Relaxed structures: HfZrSiGeO8

In HfZrSiGeO8, every Zr atom was replaced by Ti, Nb or Sn. Each began in the structure of HfZrSiGeO8, and the atoms and the lattice relaxed within its symmetry.

HfTiSiGeO8 (I-4m2), held on the lattice of HfZrSiGeO8, relaxed in LDA (VASP):
{"group": "I-4m2", "cell": {"a": 6.59, "c": 6.075}, "sites": [["Ge", "2d", 0, 0.5, 0.75], ["Hf", "2c", 0, 0.5, 0.25], ["O", "8i", 0, 0.1823, 0.3157], ["O", "8i", 0, 0.3055, 0.9485], ["Si", "2b", 0, 0, 0.5], ["Ti", "2a", 0, 0, 0]]}
